Relaxed structures: Pt2Cu3Al3

In Pt2Cu3Al3, every Pt atom was replaced by Ni or Ru. Each began in the structure of Pt2Cu3Al3, and the atoms and the lattice relaxed within its symmetry.

Ni2Cu3Al3 (P-6m2), held on the lattice of Pt2Cu3Al3, relaxed in PBE (GPAW):
{"group": "P-6m2", "cell": {"a": 4.243, "c": 7.789}, "sites": [["Al", "1f", "2/3", "1/3", 0.5], ["Al", "2h", "1/3", "2/3", 0.1773], ["Cu", "1e", "2/3", "1/3", 0], ["Cu", "2g", 0, 0, 0.336], ["Ni", "1a", 0, 0, 0], ["Ni", "1d", "1/3", "2/3", 0.5]]}
